Relaxed structures from a DFT study of F on O's site in Si2ON2 (Cmc21)

They can include metastable forms and reference structures, such as a clean host or a free molecule. Learned potentials proposed many of the starting structures, and made any amorphous part.

A periodic cell (FN32O15Si32, charge +1), relaxed in HSE06:
80
Lattice="8.8846 -5.5009 0 -8.8846 -5.5009 0 0 -5.5009 -9.712" pbc="T T T"
F 0.001 -15.381 -9.519
O -4.446 -12.607 -9.474
O 4.445 -12.607 -9.474
O 0 -9.845 -9.473
N -6.937 -11.681 -8.961
N -1.95 -11.672 -8.961
N 1.95 -11.671 -8.96
N 6.936 -11.682 -8.963
N -2.491 -8.93 -8.96
N 2.49 -8.929 -8.96
N -2.468 -14.408 -8.949
N 2.468 -14.407 -8.948
Si -1.571 -11.818 -7.288
Si 1.571 -11.818 -7.288
Si -6.016 -9.064 -7.267
Si -2.87 -9.076 -7.289
Si 2.869 -9.076 -7.289
Si 6.015 -9.065 -7.267
Si -1.577 -6.326 -7.275
Si 1.576 -6.326 -7.273
O 0 -12.15 -7.057
O -4.446 -9.398 -7.067
O 4.445 -9.399 -7.068
O -0.001 -6.642 -7.075
N -2.496 -13.06 -6.53
N 2.496 -13.058 -6.53
N -6.946 -10.311 -6.536
N -1.945 -10.312 -6.531
N 1.944 -10.312 -6.532
N 6.945 -10.313 -6.536
N -2.504 -7.563 -6.536
N 2.504 -7.563 -6.536
Si -1.57 -10.161 -4.862
Si 1.569 -10.16 -4.862
Si -6.013 -7.409 -4.858
Si -2.874 -7.409 -4.862
Si 2.874 -7.408 -4.862
Si 6.013 -7.41 -4.858
Si -1.569 -4.66 -4.858
Si 1.569 -4.66 -4.858
O 0 -9.838 -4.609
O -4.443 -7.088 -4.613
O 4.443 -7.088 -4.614
O 0 -4.336 -4.616
N -1.944 -11.671 -4.104
N 1.944 -11.67 -4.104
N -6.388 -8.921 -4.108
N -2.499 -8.92 -4.11
N 2.498 -8.919 -4.11
N 6.387 -8.921 -4.108
N -1.944 -6.171 -4.11
N 1.944 -6.17 -4.109
Si -2.888 -9.054 -2.451
Si 2.887 -9.053 -2.451
Si -7.313 -6.331 -2.443
Si -1.568 -6.322 -2.439
Si 1.567 -6.321 -2.439
Si 7.312 -6.332 -2.443
Si -2.864 -3.577 -2.438
Si 2.864 -3.577 -2.438
O 0 -12.108 -2.167
O -4.448 -9.392 -2.182
O 4.447 -9.391 -2.182
O 0 -6.657 -2.19
N -1.963 -10.311 -1.683
N 1.962 -10.31 -1.684
N -6.396 -7.567 -1.678
N -2.497 -7.562 -1.679
N 2.497 -7.561 -1.679
N 6.396 -7.568 -1.678
N -1.943 -4.816 -1.679
N 1.942 -4.816 -1.68
Si -2.871 -7.395 -0.012
Si 2.87 -7.394 -0.013
Si -7.142 -4.698 -0.024
Si -1.567 -4.667 -0.009
Si 1.567 -4.666 -0.009
Si 7.142 -4.698 -0.024
Si -2.874 -1.943 -0.012
Si 2.873 -1.942 -0.012

A periodic cell (FN32O15Si32, net moment 1 μB), relaxed in HSE06:
80
Lattice="8.8846 -5.5009 0 -8.8846 -5.5009 0 0 -5.5009 -9.712" pbc="T T T"
Si 2.878 -7.512 -9.706
F -0.096 -15.368 -9.474
O 4.438 -12.537 -9.53
O -0.042 -9.858 -9.48
O -4.434 -12.755 -9.447
N -6.836 -11.707 -8.956
N -1.982 -11.675 -8.962
N 1.908 -11.692 -8.959
N 6.923 -11.682 -8.962
N -2.536 -8.923 -8.96
N -2.482 -14.433 -8.944
N 2.535 -14.382 -8.92
N 2.45 -8.976 -8.948
Si -1.6 -11.822 -7.292
Si 1.542 -11.82 -7.283
Si -2.883 -9.064 -7.28
Si 2.845 -9.079 -7.279
Si 5.996 -9.075 -7.281
Si -1.57 -6.318 -7.294
Si 1.586 -6.298 -7.317
Si -6.02 -9.034 -7.248
O 4.422 -9.402 -7.054
O 0.009 -6.62 -7.097
O -0.029 -12.144 -7.049
O -4.449 -9.364 -6.987
N -2.518 -13.064 -6.535
N 2.467 -13.042 -6.509
N -6.933 -10.304 -6.535
N -1.963 -10.314 -6.535
N 1.919 -10.316 -6.527
N 6.926 -10.316 -6.533
N -2.484 -7.56 -6.532
N 2.48 -7.559 -6.543
Si -1.59 -10.162 -4.864
Si 1.549 -10.168 -4.858
Si -2.881 -7.41 -4.865
Si 2.856 -7.399 -4.881
Si 6.005 -7.409 -4.863
Si -1.576 -4.664 -4.867
Si 1.567 -4.661 -4.868
Si -6.033 -7.398 -4.843
O -0.021 -9.842 -4.617
O -4.453 -7.089 -4.624
O 4.431 -7.096 -4.623
O -0.005 -4.348 -4.629
N -1.958 -11.668 -4.104
N 1.932 -11.664 -4.087
N -6.404 -8.917 -4.106
N -2.512 -8.92 -4.108
N 2.464 -8.904 -4.138
N 6.407 -8.911 -4.115
N -1.961 -6.169 -4.107
N 1.939 -6.164 -4.11
Si 2.872 -9.033 -2.49
Si -2.892 -9.073 -2.44
Si -7.296 -6.295 -2.401
Si -1.589 -6.321 -2.437
Si 1.556 -6.322 -2.441
Si 7.323 -6.313 -2.436
Si -2.852 -3.554 -2.449
Si 2.849 -3.579 -2.437
O 4.452 -9.309 -2.26
O 0.011 -12.097 -2.186
O -4.462 -9.404 -2.198
O -0.017 -6.638 -2.201
N -1.968 -10.313 -1.677
N 2.045 -10.301 -1.689
N -6.4 -7.581 -1.665
N -2.504 -7.57 -1.681
N 2.489 -7.551 -1.688
N 6.424 -7.565 -1.675
N -1.976 -4.818 -1.679
N 1.919 -4.815 -1.678
Si -6.191 -4.849 -0.082
Si -2.861 -7.442 -0.006
Si 2.862 -7.393 -0.014
Si -1.616 -4.667 -0.007
Si 1.526 -4.692 -0.008
Si 7.252 -4.682 -0.008
Si -2.883 -1.913 -0.017

A periodic cell (FN32O15Si32, charge -1), relaxed in HSE06:
80
Lattice="8.8846 -5.5009 0 -8.8846 -5.5009 0 0 -5.5009 -9.712" pbc="T T T"
Si -2.789 -12.958 -9.707
Si 2.83 -12.987 -9.701
Si -7.57 -10.24 -9.697
Si -2.847 -7.36 -9.706
Si 2.916 -7.441 -9.701
O 4.421 -12.702 -9.458
O 0.026 -9.865 -9.518
O -4.381 -12.707 -9.44
N 2.333 -14.476 -8.957
N -1.946 -11.652 -8.957
N 1.961 -11.698 -8.952
N 6.991 -11.621 -8.997
N 2.517 -8.957 -8.954
N -2.448 -8.894 -8.964
N -2.322 -14.436 -8.946
N -6.9 -11.715 -8.949
Si 1.587 -11.851 -7.285
Si -1.575 -11.82 -7.29
Si -6.054 -9.12 -7.321
Si -2.873 -9.064 -7.312
Si 2.92 -9.112 -7.292
Si 6.088 -9.101 -7.32
Si 1.596 -6.379 -7.29
Si -1.55 -6.324 -7.338
O -4.459 -9.389 -7.137
O 4.502 -9.412 -7.097
O 0.018 -6.68 -7.05
O 0.005 -12.108 -7.036
N -2.467 -13.085 -6.533
N 2.47 -13.121 -6.526
N -6.92 -10.371 -6.518
N 2.016 -10.361 -6.52
N -1.978 -10.319 -6.531
N 6.988 -10.33 -6.523
N -2.488 -7.56 -6.548
N 2.518 -7.617 -6.517
Si -1.567 -10.18 -4.866
Si 1.597 -10.209 -4.858
Si -6.006 -7.457 -4.863
Si -2.852 -7.428 -4.873
Si 6.037 -7.434 -4.865
Si -1.554 -4.678 -4.852
Si 2.886 -7.464 -4.846
Si 1.598 -4.704 -4.849
O 0.019 -9.889 -4.67
O -4.434 -7.13 -4.646
O 4.459 -7.137 -4.621
O 0.026 -4.373 -4.601
N -1.941 -11.685 -4.104
N 1.965 -11.716 -4.094
N -6.353 -8.966 -4.094
N 2.494 -8.964 -4.084
N -2.458 -8.924 -4.105
N 6.404 -8.935 -4.094
N -1.96 -6.176 -4.105
N 1.98 -6.208 -4.096
Si -2.785 -9.096 -2.415
Si 2.826 -9.124 -2.397
Si -7.305 -6.377 -2.419
Si -1.581 -6.309 -2.433
Si 1.592 -6.34 -2.427
Si 7.337 -6.334 -2.425
Si -2.895 -3.566 -2.421
Si 2.942 -3.606 -2.423
O -4.369 -9.439 -2.197
O 4.417 -9.418 -2.186
O 0.005 -6.545 -2.248
O 0.013 -1.267 -2.219
N 1.878 -10.361 -1.659
N -1.805 -10.31 -1.691
N -6.33 -7.594 -1.67
N -2.498 -7.555 -1.689
N 2.476 -7.601 -1.667
N 6.356 -7.547 -1.682
N -1.968 -4.806 -1.671
N 2.018 -4.847 -1.667
F -0.213 -8.581 -0.554
Si -1.149 -10.021 -0.054
Si -1.561 -4.651 -0.009
Si 1.603 -4.692 -0.005

A periodic cell (FN32O15Si32, charge -2, net moment 1 μB), relaxed in HSE06:
80
Lattice="8.8846 -5.5009 0 -8.8846 -5.5009 0 0 -5.5009 -9.712" pbc="T T T"
Si -1.084 -15.521 -9.697
Si -2.828 -12.966 -9.693
Si 2.82 -13.008 -9.699
Si -7.669 -10.273 -9.675
Si -1.577 -10.153 -9.706
Si 1.594 -10.201 -9.708
Si -2.849 -7.351 -9.694
Si 2.88 -7.434 -9.695
O 4.413 -12.694 -9.46
O 0.015 -9.879 -9.498
O -4.422 -12.667 -9.441
N 2.332 -14.492 -8.968
N 6.999 -11.638 -8.978
N -2.461 -8.893 -8.955
N -2.402 -14.445 -8.945
N -6.963 -11.742 -8.936
N -1.977 -11.65 -8.947
N 1.953 -11.707 -8.948
N 2.508 -8.963 -8.95
Si 1.568 -11.852 -7.284
Si -1.599 -11.813 -7.283
Si -6.077 -9.124 -7.332
Si 2.897 -9.097 -7.282
Si 6.062 -9.09 -7.315
Si -2.888 -9.044 -7.301
Si 1.546 -6.354 -7.281
Si -1.543 -6.292 -7.325
O -4.473 -9.37 -7.131
O 4.474 -9.392 -7.059
O -0.017 -12.092 -7.035
O -0.007 -6.713 -6.943
N -2.484 -13.073 -6.517
N 2.446 -13.123 -6.525
N -6.901 -10.375 -6.492
N 1.994 -10.357 -6.523
N -1.995 -10.307 -6.522
N 6.933 -10.325 -6.494
N 2.489 -7.604 -6.517
N -2.503 -7.543 -6.54
Si -1.585 -10.165 -4.855
Si 1.587 -10.205 -4.856
Si -6.026 -7.458 -4.864
Si 2.869 -7.459 -4.85
Si -2.867 -7.417 -4.868
Si 6.025 -7.419 -4.849
Si -1.574 -4.669 -4.842
Si 1.588 -4.707 -4.841
O 0.007 -9.884 -4.667
O -4.453 -7.131 -4.646
O 4.442 -7.133 -4.617
O 0.012 -4.38 -4.602
N -1.97 -11.662 -4.09
N 1.959 -11.711 -4.101
N -6.376 -8.961 -4.085
N 2.489 -8.959 -4.087
N -2.47 -8.908 -4.092
N 6.41 -8.914 -4.077
N -1.985 -6.163 -4.087
N 1.966 -6.209 -4.084
Si -2.801 -9.091 -2.394
Si 2.83 -9.13 -2.395
Si -7.314 -6.353 -2.418
Si -1.603 -6.307 -2.418
Si 1.577 -6.346 -2.417
Si 7.334 -6.296 -2.405
Si 2.915 -3.599 -2.414
Si -2.883 -3.542 -2.406
O 0.005 -12.27 -2.288
O -4.395 -9.424 -2.198
O 4.43 -9.386 -2.191
O -0.014 -6.548 -2.246
N 1.916 -10.364 -1.663
N -1.827 -10.287 -1.672
N -6.366 -7.596 -1.664
N 2.469 -7.602 -1.669
N -2.538 -7.536 -1.68
N 6.367 -7.53 -1.668
N -1.968 -4.795 -1.66
N 1.996 -4.848 -1.66
F -0.281 -8.513 -0.492

A periodic cell (FN32O15Si32, charge -3), relaxed in HSE06:
80
Lattice="8.8846 -5.5009 0 -8.8846 -5.5009 0 0 -5.5009 -9.712" pbc="T T T"
Si -2.809 -12.975 -9.703
Si 2.821 -13.005 -9.696
Si -7.576 -10.305 -9.668
Si 2.881 -7.419 -9.677
Si -2.83 -7.317 -9.681
O -4.399 -12.712 -9.456
O 4.412 -12.705 -9.472
O 0.015 -9.883 -9.522
N 2.326 -14.49 -8.962
N -1.968 -11.652 -8.966
N 1.951 -11.706 -8.955
N 7.008 -11.606 -8.988
N 2.51 -8.964 -8.96
N -2.457 -8.884 -8.973
N -2.37 -14.456 -8.95
N -6.924 -11.73 -8.928
Si 1.577 -11.856 -7.289
Si -1.601 -11.819 -7.298
Si -6.078 -9.153 -7.319
Si 2.875 -9.064 -7.284
Si 6.072 -9.126 -7.316
Si -2.865 -9.012 -7.311
Si -1.161 -6.303 -7.28
Si 1.166 -6.364 -7.226
O -0.014 -12.099 -7.056
O 4.466 -9.37 -7.072
O -4.46 -9.35 -7.136
N 2.383 -7.602 -6.554
N -2.406 -7.534 -6.593
N -2.486 -13.08 -6.544
N 2.45 -13.126 -6.536
N -6.973 -10.355 -6.518
N 2.002 -10.366 -6.529
N -1.995 -10.315 -6.543
N 7.013 -10.302 -6.527
O -0.017 -6.62 -5.963
Si -1.592 -10.177 -4.878
Si 1.592 -10.214 -4.867
Si -5.995 -7.473 -4.883
Si -2.806 -7.404 -4.936
Si 2.803 -7.445 -4.906
Si 5.99 -7.44 -4.883
Si -1.538 -4.679 -4.865
Si 1.546 -4.715 -4.861
O 0.004 -9.969 -4.666
O -4.413 -7.169 -4.722
O 4.402 -7.173 -4.696
O 0.009 -4.292 -4.495
N -2.014 -11.671 -4.112
N 2.006 -11.712 -4.101
N -6.37 -8.966 -4.103
N -2.437 -8.896 -4.114
N 2.446 -8.945 -4.088
N 6.389 -8.924 -4.1
N 2.016 -6.174 -4.06
N -2.04 -6.131 -4.074
Si -2.786 -9.083 -2.43
Si 2.797 -9.119 -2.407
Si -7.303 -6.374 -2.432
Si -1.61 -6.293 -2.436
Si 1.58 -6.331 -2.425
Si 7.313 -6.323 -2.44
Si 2.925 -3.599 -2.436
Si -2.907 -3.545 -2.43
O 0.001 -12.255 -2.292
O -0.017 -6.527 -2.253
O -4.377 -9.428 -2.228
O 4.397 -9.394 -2.21
N 1.872 -10.365 -1.665
N -1.816 -10.301 -1.706
N -6.348 -7.597 -1.669
N 2.446 -7.604 -1.66
N -2.521 -7.545 -1.691
N 6.347 -7.534 -1.68
N -1.99 -4.791 -1.666
N 2.013 -4.842 -1.66
F -0.313 -8.552 -0.515
Si -1.159 -10.056 -0.035
Si 1.6 -4.694 -0.001
Si -1.583 -4.645 -0.007

A periodic cell (FN32O15Si32, charge -4, net moment 1 μB), relaxed in HSE06:
80
Lattice="8.8846 -5.5009 0 -8.8846 -5.5009 0 0 -5.5009 -9.712" pbc="T T T"
Si -2.858 -12.992 -9.705
Si 2.846 -13.033 -9.699
Si -7.628 -10.3 -9.685
Si 1.602 -10.223 -9.706
Si 2.832 -7.446 -9.696
O -4.453 -12.69 -9.463
O 4.442 -12.711 -9.488
O 0.013 -9.948 -9.497
N -2.435 -14.483 -8.967
N 2.358 -14.521 -8.973
N -2.01 -11.668 -8.963
N 1.984 -11.728 -8.951
N 7.05 -11.634 -9.048
N -2.421 -8.887 -8.969
N 1.863 -6.267 -8.958
N 2.472 -8.969 -8.943
Si -1.195 -6.242 -7.403
Si 1.581 -11.871 -7.29
Si -1.606 -11.831 -7.303
Si -6.055 -9.159 -7.318
Si 6.041 -9.126 -7.315
Si -2.813 -8.993 -7.3
Si 2.816 -9.041 -7.261
Si 1.156 -6.299 -7.294
O -0.015 -12.104 -7.093
O -4.418 -9.284 -7.146
O 4.418 -9.296 -7.06
N -2.473 -13.091 -6.555
N 6.966 -10.327 -6.56
N -2.287 -7.534 -6.554
N 2.442 -13.139 -6.547
N -6.918 -10.379 -6.538
N 1.988 -10.375 -6.526
N -1.982 -10.321 -6.544
N 2.252 -7.6 -6.503
O 0.035 -5.923 -5.454
Si -1.595 -10.197 -4.871
Si 1.598 -10.237 -4.856
Si -6.008 -7.539 -4.884
Si 6.015 -7.506 -4.884
Si -2.803 -7.393 -4.918
Si 2.806 -7.44 -4.881
Si -1.307 -4.796 -4.934
Si 1.345 -4.821 -4.912
O -4.42 -7.186 -4.777
O 4.417 -7.202 -4.751
O 0.005 -9.97 -4.66
O 0.021 -3.933 -4.364
N -2.015 -11.693 -4.12
N 2.011 -11.741 -4.112
N -6.36 -9.029 -4.137
N 2.459 -8.965 -4.089
N 6.402 -8.991 -4.146
N -2.446 -8.91 -4.12
N 2.084 -6.17 -4.011
N -2.072 -6.13 -4.043
Si -2.871 -3.576 -2.493
Si 2.902 -3.635 -2.482
Si -2.81 -9.09 -2.435
Si 2.83 -9.139 -2.41
Si -7.297 -6.387 -2.443
Si -1.616 -6.307 -2.432
Si 1.594 -6.348 -2.417
Si 7.319 -6.322 -2.449
O 0.005 -12.236 -2.298
O -0.013 -6.551 -2.268
O -4.394 -9.439 -2.219
O 4.428 -9.395 -2.211
N 1.918 -10.387 -1.675
N -1.824 -10.294 -1.722
N -6.375 -7.633 -1.681
N -2.541 -7.554 -1.687
N 2.453 -7.629 -1.653
N 6.372 -7.56 -1.707
N -1.979 -4.804 -1.659
N 2.01 -4.861 -1.642
F -0.343 -8.491 -0.448
Si -1.124 -10.039 -0.041
Si -1.586 -4.673 -0.007
Si -2.807 -1.853 -0.009

A periodic cell (FN32O15Si32, charge -5), relaxed in HSE06:
80
Lattice="8.8846 -5.5009 0 -8.8846 -5.5009 0 0 -5.5009 -9.712" pbc="T T T"
Si -1.077 -15.55 -9.683
Si 2.839 -13.054 -9.705
Si -2.861 -13.003 -9.695
Si -7.661 -10.316 -9.702
Si -1.589 -10.177 -9.71
Si 1.605 -10.234 -9.709
Si 2.826 -7.452 -9.708
O -4.461 -12.686 -9.474
O 4.438 -12.728 -9.5
O 0.014 -9.965 -9.498
N 7.042 -11.639 -9.064
N -2.466 -14.486 -8.952
N 2.349 -14.535 -8.979
N -2.023 -11.667 -8.953
N 1.984 -11.74 -8.956
N 2.475 -8.978 -8.951
N -2.421 -8.891 -8.965
N 1.857 -6.275 -8.986
Si -1.136 -6.149 -7.452
Si 1.579 -11.881 -7.295
Si -1.614 -11.827 -7.296
Si -6.063 -9.18 -7.327
Si 6.031 -9.125 -7.302
Si -2.817 -8.977 -7.29
Si 2.814 -9.039 -7.262
Si 1.131 -6.283 -7.345
O -4.424 -9.3 -7.165
O -0.019 -12.102 -7.095
O 4.41 -9.304 -7.055
N 2.442 -13.151 -6.555
N -2.483 -13.082 -6.543
N -6.895 -10.402 -6.527
N 1.983 -10.382 -6.536
N -1.983 -10.316 -6.538
N 6.918 -10.329 -6.525
N 2.284 -7.603 -6.508
N -2.317 -7.528 -6.55
O 0.015 -5.902 -5.45
Si -1.594 -10.184 -4.866
Si 1.602 -10.239 -4.865
Si -6.012 -7.55 -4.891
Si 6.023 -7.494 -4.87
Si -2.811 -7.387 -4.925
Si 2.819 -7.441 -4.894
Si -1.311 -4.793 -4.929
Si 1.334 -4.831 -4.922
O -4.431 -7.184 -4.756
O 0.011 -9.956 -4.665
O 4.426 -7.186 -4.722
O 0.023 -3.92 -4.358
N 1.997 -11.754 -4.134
N -2.004 -11.682 -4.112
N -6.357 -9.041 -4.142
N 2.48 -8.972 -4.105
N 6.411 -8.978 -4.136
N -2.448 -8.902 -4.112
N 2.074 -6.183 -4.018
N -2.083 -6.125 -4.032
Si -7.286 -6.387 -2.457
Si -2.852 -3.564 -2.486
Si 2.903 -3.645 -2.489
Si -2.802 -9.091 -2.425
Si 2.848 -9.148 -2.426
Si 1.59 -6.362 -2.423
Si -1.623 -6.31 -2.428
Si 7.331 -6.297 -2.433
O 0.015 -12.233 -2.315
O -0.017 -6.56 -2.268
O -4.394 -9.442 -2.219
O 4.449 -9.374 -2.21
N 1.97 -10.404 -1.707
N -1.813 -10.275 -1.714
N -6.378 -7.647 -1.695
N -2.546 -7.55 -1.678
N 2.451 -7.641 -1.662
N 6.387 -7.552 -1.704
N -1.97 -4.802 -1.654
N 2.009 -4.873 -1.648
F -0.358 -8.44 -0.351
Si -2.805 -1.858 -0.008

A periodic cell (FN32O15Si32, charge +1), relaxed in DD-RSH-CAM:
80
Lattice="8.8846 -5.5009 0 -8.8846 -5.5009 0 0 -5.5009 -9.712" pbc="T T T"
F 0.001 -15.459 -9.558
O -4.444 -12.678 -9.512
O 4.443 -12.678 -9.512
O 0 -9.919 -9.511
N 6.899 -11.674 -8.952
N -2.439 -14.405 -8.936
N 2.439 -14.404 -8.936
N -6.9 -11.673 -8.949
N -1.986 -11.665 -8.946
N 1.986 -11.663 -8.945
N -2.455 -8.922 -8.945
N 2.453 -8.92 -8.946
Si -1.577 -11.809 -7.284
Si 1.576 -11.809 -7.284
Si -6.019 -9.054 -7.265
Si -2.864 -9.066 -7.285
Si 2.864 -9.066 -7.286
Si 6.019 -9.055 -7.265
Si -1.582 -6.314 -7.273
Si 1.581 -6.314 -7.271
O -0.001 -12.076 -7.093
O -4.444 -9.324 -7.103
O 4.444 -9.325 -7.103
O -0.001 -6.564 -7.116
N -2.461 -13.067 -6.515
N 2.461 -13.066 -6.515
N -6.907 -10.319 -6.521
N -1.981 -10.32 -6.516
N 1.98 -10.32 -6.517
N 6.906 -10.32 -6.52
N -2.466 -7.569 -6.522
N 2.466 -7.569 -6.522
Si -1.575 -10.171 -4.858
Si 1.575 -10.171 -4.859
Si -6.018 -7.419 -4.854
Si -2.868 -7.419 -4.859
Si 2.867 -7.418 -4.859
Si 6.018 -7.42 -4.855
Si -1.575 -4.67 -4.854
Si 1.575 -4.67 -4.855
O -4.442 -7.162 -4.652
O 4.443 -7.162 -4.652
O 0 -4.411 -4.655
O 0 -9.912 -4.648
N -1.98 -11.664 -4.089
N 1.98 -11.663 -4.088
N -6.424 -8.913 -4.093
N -2.462 -8.913 -4.093
N 2.462 -8.912 -4.094
N 6.423 -8.914 -4.092
N -1.981 -6.164 -4.095
N 1.98 -6.163 -4.094
Si -2.881 -9.045 -2.445
Si 2.88 -9.044 -2.445
Si -7.308 -6.322 -2.438
Si -1.574 -6.311 -2.435
Si 1.573 -6.31 -2.435
Si 7.307 -6.323 -2.439
Si -2.859 -3.567 -2.434
Si 2.858 -3.567 -2.435
O 0 -12.034 -2.203
O -4.448 -9.319 -2.22
O 4.447 -9.319 -2.22
O -0.001 -6.582 -2.228
N -1.998 -10.32 -1.665
N 1.997 -10.319 -1.667
N -6.431 -7.574 -1.663
N -2.461 -7.57 -1.664
N 2.461 -7.568 -1.664
N 6.431 -7.574 -1.663
N -1.98 -4.823 -1.664
N 1.979 -4.822 -1.664
Si -2.864 -7.407 -0.008
Si 2.863 -7.406 -0.008
Si -7.138 -4.702 -0.017
Si -1.573 -4.677 -0.004
Si 1.573 -4.677 -0.004
Si 7.139 -4.702 -0.015
Si -2.871 -1.954 -0.008
Si 2.87 -1.952 -0.008

A periodic cell (FN32O15Si32, net moment 1 μB), relaxed in DD-RSH-CAM:
80
Lattice="8.8846 -5.5009 0 -8.8846 -5.5009 0 0 -5.5009 -9.712" pbc="T T T"
Si 2.87 -7.527 -9.706
O 4.441 -12.612 -9.566
F -0.145 -15.433 -9.516
O -4.442 -12.81 -9.507
O -0.039 -9.934 -9.515
N -2.469 -14.425 -8.932
N 2.524 -14.381 -8.905
N -6.781 -11.704 -8.938
N -2.02 -11.673 -8.947
N 1.951 -11.685 -8.944
N 6.871 -11.675 -8.943
N 2.414 -8.968 -8.929
N -2.491 -8.92 -8.946
Si -1.603 -11.813 -7.288
Si 1.546 -11.811 -7.28
Si -2.87 -9.052 -7.276
Si 2.838 -9.07 -7.271
Si 5.994 -9.063 -7.278
Si -1.573 -6.305 -7.292
Si 1.594 -6.283 -7.314
Si -6.015 -9.024 -7.24
O -0.028 -12.076 -7.088
O 4.418 -9.333 -7.083
O 0.012 -6.54 -7.144
O -4.44 -9.291 -7.017
N -2.482 -13.071 -6.52
N 2.433 -13.048 -6.495
N -6.889 -10.311 -6.517
N -1.996 -10.32 -6.521
N 1.956 -10.325 -6.511
N 6.886 -10.322 -6.522
N -2.44 -7.566 -6.515
N 2.438 -7.566 -6.527
Si -1.592 -10.176 -4.86
Si 1.555 -10.177 -4.852
Si -2.875 -7.419 -4.861
Si 2.853 -7.412 -4.878
Si 6.011 -7.42 -4.858
Si -1.581 -4.675 -4.866
Si 1.573 -4.672 -4.863
Si -6.035 -7.41 -4.839
O -0.019 -9.912 -4.652
O -4.452 -7.158 -4.661
O 4.432 -7.168 -4.663
O -0.005 -4.422 -4.671
N -1.993 -11.664 -4.087
N 1.971 -11.658 -4.074
N -6.443 -8.91 -4.09
N -2.474 -8.914 -4.098
N 2.433 -8.899 -4.119
N 6.445 -8.907 -4.101
N -1.997 -6.161 -4.092
N 1.979 -6.159 -4.095
Si 2.877 -9.022 -2.484
Si -2.893 -9.061 -2.443
Si -7.292 -6.282 -2.397
Si -1.593 -6.314 -2.433
Si 1.561 -6.312 -2.438
Si 7.315 -6.301 -2.429
Si 2.839 -3.568 -2.433
Si -2.845 -3.545 -2.445
O 4.458 -9.239 -2.296
O 0.009 -12.012 -2.221
O -4.467 -9.328 -2.239
O -0.016 -6.571 -2.238
N -2.028 -10.323 -1.663
N 2.102 -10.312 -1.676
N -6.445 -7.587 -1.651
N -2.47 -7.579 -1.666
N 2.455 -7.559 -1.675
N 6.464 -7.575 -1.658
N -2.01 -4.826 -1.667
N 1.957 -4.824 -1.662
Si -6.175 -4.834 -0.06
Si -2.866 -7.448 -0.004
Si 2.862 -7.405 -0.011
Si -1.618 -4.683 -0.004
Si 1.533 -4.703 -0.004
Si 7.212 -4.694 -0.004
Si -2.877 -1.929 -0.012

A periodic cell (FN32O15Si32, charge -1), relaxed in DD-RSH-CAM:
80
Lattice="8.8846 -5.5009 0 -8.8846 -5.5009 0 0 -5.5009 -9.712" pbc="T T T"
Si -2.807 -12.968 -9.708
Si 2.855 -12.987 -9.702
Si -7.512 -10.26 -9.683
Si 1.6 -10.209 -9.71
Si 2.908 -7.46 -9.697
Si -2.831 -7.366 -9.706
O -4.396 -12.746 -9.477
O 4.442 -12.717 -9.495
O 0.022 -9.937 -9.534
N -1.983 -11.658 -8.95
N 6.995 -11.624 -8.99
N -2.424 -8.896 -8.957
N 2.361 -14.469 -8.945
N -2.332 -14.435 -8.935
N -6.872 -11.723 -8.927
N 2 -11.7 -8.938
N 2.48 -8.957 -8.936
Si -1.577 -11.816 -7.293
Si 1.587 -11.842 -7.282
Si -6.035 -9.104 -7.307
Si -2.859 -9.056 -7.308
Si 2.91 -9.104 -7.283
Si 6.077 -9.088 -7.316
Si 1.602 -6.366 -7.276
Si -1.544 -6.309 -7.336
O 0.005 -12.066 -7.084
O 4.49 -9.351 -7.111
O -4.444 -9.325 -7.135
O 0.026 -6.605 -7.056
N -2.438 -13.087 -6.519
N 2.443 -13.117 -6.512
N -6.874 -10.37 -6.507
N 2.032 -10.364 -6.506
N -1.993 -10.325 -6.524
N 6.943 -10.334 -6.518
N -2.445 -7.567 -6.54
N 2.483 -7.624 -6.5
Si -1.568 -10.194 -4.865
Si 1.598 -10.217 -4.851
Si -6.003 -7.468 -4.858
Si -2.843 -7.438 -4.874
Si 6.037 -7.449 -4.859
Si -1.557 -4.69 -4.859
Si 2.879 -7.472 -4.838
Si 1.6 -4.711 -4.849
O 0.018 -9.962 -4.684
O -4.426 -7.197 -4.68
O 0.024 -4.431 -4.652
O 4.456 -7.204 -4.65
N -1.979 -11.682 -4.094
N 2.012 -11.706 -4.08
N -6.396 -8.957 -4.08
N 2.456 -8.957 -4.066
N -2.427 -8.924 -4.1
N 6.439 -8.936 -4.084
N -1.979 -6.175 -4.096
N 2.005 -6.202 -4.082
Si -2.802 -9.083 -2.421
Si 2.838 -9.11 -2.391
Si -7.295 -6.364 -2.418
Si -1.582 -6.31 -2.43
Si 1.587 -6.334 -2.42
Si 7.332 -6.324 -2.425
Si -2.881 -3.56 -2.421
Si 2.923 -3.599 -2.421
O 0.018 -12.186 -2.255
O 0.003 -6.525 -2.26
O -4.386 -9.385 -2.24
O 4.426 -9.362 -2.224
N -1.857 -10.316 -1.687
N -6.375 -7.607 -1.654
N -2.493 -7.553 -1.687
N 2.457 -7.599 -1.656
N 6.404 -7.561 -1.671
N -1.985 -4.814 -1.663
N 2.027 -4.85 -1.654
N 1.927 -10.366 -1.643
F -0.322 -8.596 -0.59
Si -1.157 -9.994 -0.079
Si -1.566 -4.669 -0.006
